SrCaPb2Te4 (Imma)

This crystal was built from SrCaPb2Te4 (P2/m) by rearranging the Sr and Pb atoms into a pattern of space group Imma.

How was it computed?
We optimised the atoms and lattice with plane-wave HSE06 in VASP, keeping the symmetry. For comparison we relaxed it with r2SCAN (VASP) and the machine-learned potential PET-OMat-S.

Computing times, on virtual CPUs of a shared AMD EPYC server
Method | k-points | One run
HSE06 (VASP) | 2×2×2 | 10 min on 16 CPUs
r2SCAN (VASP) | 4×4×4 | 3.5 min on 12 CPUs
TASK (VASP) | 4×4×4 | 21 min on 8 CPUs
HSEsol (VASP) | 2×2×2 | 6.5 min on 16 CPUs
G0W0@PBEsol (VASP) | 2×2×2 | 38 min on 16 CPUs
PET-OMat-S | n/a | under 1 s on 1 CPU
One run is the wall time to compute the 16-atom cell from scratch, at fixed geometry with those k-points, plus any analysis of its bands, orbitals and charges, which differs between methods. Semilocal runs correct the energies, forces and stresses of HSE06 (VASP) for a coarse k-mesh, and a single run's time leaves them out.

Spin-orbit coupling is left out of the properties listed below, though the crystal holds Pb and Te. The HSE06 k-mesh is coarse, which can put its gap about 0.05 eV off.

Where are the atoms?
{"space_group": "Imma (No. 74)", "abc_angstrom": [9.242, 13.081, 9.261], "angles": [90, 90, 90], "sites": [["Ca", "4c", 0.25, 0.25, 0.25], ["Sr", "4a", 0, 0, 0], ["Pb", "4b", 0, 0, 0.5], ["Te", "4e", 0, 0.25, 0.4954], ["Te", "4e", 0, 0.25, 0.0044], ["Te", "8g", 0.25, 0.0024, 0.25], ["Pb", "4d", 0.25, 0.25, 0.75]]}

Sr has 6 Te at 3.27 Å; Ca has 6 Te at 3.24 Å.

What does the calculation predict?
Property | HSE06 | r2SCAN | PET-OMat-S
Band gap (eV) | 1.69 | 1.55 | n/a
Formation energy (eV/atom) | −1.164 | −1.228 | −1.045
Volume per atom (Å³) | 34.99 | 35.24 | 35.56
Bulk modulus (GPa) | n/a | n/a | 36
Harmonic-mean electron mass (m_e) | n/a | 0.157 | n/a
Harmonic-mean hole mass (m_e) | n/a | 0.17 | n/a

In HSE06 the gap is direct in this ordered cell; the valence edge is mainly Te p and Pb s; the conduction edge is mainly Pb p.

What is known of its stability?
At 0 K, PET-OMat-S finds no imaginary vibration at the zone centre. In HSE06 another ordering, of space group Cmmm, lies 17 meV/atom lower.